Relaxed structures: HfPtGe

In HfPtGe, one Pt atom in 9 was replaced by Co, Pd or Ir. All runs used one cell of 27 atoms, in which the atoms and the lattice relaxed.

Co substituting for Pt in HfPtGe (P31m), 1 in 9, relaxed in r2SCAN (doubtful: the cells may differ in a second way, such as a distortion that only some of them made, so their differences needn't come from the stated change):
27
Lattice="6.5795 0 3.8882 -3.2884 5.8851 3.8859 -3.2884 -5.8851 3.8859" pbc="T T T"
Pt -1.629 0 1.994
Hf -1.339 -2.437 3.909
Ge 0.101 0 3.895
Hf 2.809 0 3.866
Hf -1.339 2.437 3.909
Pt -2.458 -4.267 5.786
Ge 0.074 -4.067 5.814
Ge -3.331 -1.909 5.832
Ge 3.265 -1.88 5.843
Pt 0.764 -1.641 5.839
Pt -1.663 0 5.841
Pt 0.764 1.641 5.839
Ge -3.331 1.909 5.832
Ge 3.265 1.88 5.843
Ge 0.074 4.067 5.814
Pt -2.458 4.267 5.786
Hf -1.336 -2.475 7.75
Hf -1.336 2.475 7.75
Hf 1.942 -3.454 7.771
Hf -3.826 0 7.783
Hf 2.701 0 7.785
Hf 1.942 3.454 7.771
Ge -0.058 0 7.855
Pt 0.748 -1.639 9.71
Co -1.601 0 9.729
Pt 0.748 1.639 9.71
Ge -0.031 0 11.586

Co substituting for Pt in HfPtGe (P31m), 1 in 9, relaxed in PBEsol (doubtful: the cells may differ in a second way, such as a distortion that only some of them made, so their differences needn't come from the stated change):
27
Lattice="6.5521 0 3.8714 -3.2757 5.8272 3.8709 -3.2757 -5.8272 3.8709" pbc="T T T"
Pt -1.642 0 1.982
Hf 2.795 0 3.845
Hf -1.339 -2.419 3.893
Ge 0.077 0 3.877
Hf -1.339 2.419 3.893
Pt -2.432 -4.275 5.769
Ge 0.084 -4.003 5.788
Ge -3.306 -1.916 5.81
Ge 3.259 -1.888 5.818
Pt 0.776 -1.575 5.825
Pt -1.675 0 5.799
Pt 0.776 1.575 5.825
Ge -3.306 1.916 5.81
Ge 3.259 1.888 5.818
Ge 0.084 4.003 5.788
Pt -2.432 4.275 5.769
Hf 1.929 -3.411 7.743
Hf -1.333 -2.457 7.716
Hf -1.333 2.457 7.716
Hf 1.929 3.411 7.743
Hf -3.812 0 7.753
Ge -0.095 0 7.815
Hf 2.68 0 7.752
Pt 0.764 -1.573 9.675
Co -1.613 0 9.687
Pt 0.764 1.573 9.675
Ge -0.061 0 11.546

Pd substituting for Pt in HfPtGe (P31m), 1 in 9, relaxed in r2SCAN:
27
Lattice="6.7558 0 3.8844 -3.3779 5.7977 3.8844 -3.3779 -5.7977 3.8844" pbc="T T T"
Hf -1.402 -2.391 3.892
Ge -0.023 0 3.884
Hf 2.779 0 3.884
Ge 6.732 0 3.89
Hf -1.402 2.391 3.892
Pt -2.451 -4.302 5.824
Ge 0.028 -3.859 5.823
Ge -3.38 -1.963 5.83
Ge 3.379 -1.964 5.828
Pt 0.912 -1.501 5.825
Pt -1.828 0 5.844
Pt 4.934 0 5.814
Pt 0.912 1.501 5.825
Ge -3.38 1.963 5.83
Ge 3.379 1.964 5.828
Ge 0.028 3.859 5.823
Pt -2.451 4.302 5.824
Hf 1.974 -3.398 7.778
Hf -1.398 -2.402 7.753
Hf -3.981 0 7.772
Ge -0.018 0 7.764
Hf 2.784 0 7.766
Hf -1.398 2.402 7.753
Hf 1.974 3.398 7.778
Pt 0.908 -1.49 9.713
Pd -1.764 0 9.707
Pt 0.908 1.49 9.713

Pd substituting for Pt in HfPtGe (P31m), 1 in 9, relaxed in PBEsol:
27
Lattice="6.7004 0 3.8627 -3.3502 5.7762 3.8628 -3.3502 -5.7762 3.8628" pbc="T T T"
Hf -1.388 -2.386 3.868
Ge -0.011 0 3.864
Hf 2.765 0 3.864
Ge 6.68 0 3.862
Hf -1.388 2.386 3.868
Pt -2.454 -4.29 5.79
Ge 0.023 -3.856 5.79
Ge -3.35 -1.944 5.795
Ge 3.35 -1.945 5.795
Pt 0.882 -1.493 5.796
Pt -1.778 0 5.807
Pt 4.928 0 5.79
Pt 0.882 1.493 5.796
Ge -3.35 1.944 5.795
Ge 3.35 1.945 5.795
Ge 0.023 3.856 5.79
Pt -2.454 4.29 5.79
Hf 1.959 -3.384 7.732
Hf -1.387 -2.396 7.712
Hf -3.942 0 7.725
Ge -0.016 0 7.727
Hf 2.764 0 7.724
Hf -1.387 2.396 7.712
Hf 1.959 3.384 7.732
Pt 0.885 -1.482 9.66
Pd -1.73 0 9.653
Pt 0.885 1.482 9.66

Ir substituting for Pt in HfPtGe (P31m), 1 in 9, relaxed in r2SCAN (doubtful: the cells may differ in a second way, such as a distortion that only some of them made, so their differences needn't come from the stated change):
27
Lattice="6.6215 0 3.8869 -3.3108 5.908 3.8869 -3.3108 -5.908 3.8869" pbc="T T T"
Pt -1.627 0 1.975
Hf -1.358 -2.443 3.892
Ge 0.095 0 3.891
Hf 2.79 0 3.87
Hf -1.358 2.443 3.892
Pt -2.521 -4.244 5.818
Ge -0.01 -4.036 5.827
Ge -3.354 -1.886 5.83
Ge 3.282 -1.872 5.829
Pt 0.775 -1.665 5.84
Pt -1.632 0 5.817
Pt 0.775 1.665 5.84
Ge -3.354 1.886 5.83
Ge 3.282 1.872 5.829
Ge -0.01 4.036 5.827
Pt -2.521 4.244 5.818
Hf 1.953 -3.477 7.764
Hf -1.36 -2.444 7.774
Ge -6.553 0 7.755
Hf -3.842 0 7.788
Ge 0.053 0 7.796
Hf 2.755 0 7.775
Hf -1.36 2.444 7.774
Hf 1.953 3.477 7.764
Pt 0.757 -1.681 9.715
Ir -1.61 0 9.723
Pt 0.757 1.681 9.715

Ir substituting for Pt in HfPtGe (P31m), 1 in 9, relaxed in PBEsol (doubtful: the cells may differ in a second way, such as a distortion that only some of them made, so their differences needn't come from the stated change):
27
Lattice="6.5961 0 3.8697 -3.2979 5.8527 3.8694 -3.2979 -5.8527 3.8694" pbc="T T T"
Pt -1.637 0 1.963
Hf -1.358 -2.423 3.876
Ge 0.079 0 3.87
Hf 2.78 0 3.852
Hf -1.358 2.423 3.876
Pt -2.497 -4.246 5.791
Ge -0.001 -3.975 5.803
Ge -3.333 -1.889 5.807
Ge 3.277 -1.877 5.805
Pt 0.787 -1.606 5.814
Pt -1.642 0 5.779
Pt 0.787 1.606 5.814
Ge -3.333 1.889 5.807
Ge 3.277 1.877 5.805
Ge -0.001 3.975 5.803
Pt -2.497 4.246 5.791
Hf 1.943 -3.437 7.733
Hf -1.358 -2.428 7.739
Ge -6.55 0 7.725
Hf 2.738 0 7.741
Hf -1.358 2.428 7.739
Hf 1.943 3.437 7.733
Hf -3.827 0 7.758
Ge 0.027 0 7.751
Pt 0.769 -1.622 9.671
Ir -1.612 0 9.675
Pt 0.769 1.622 9.671
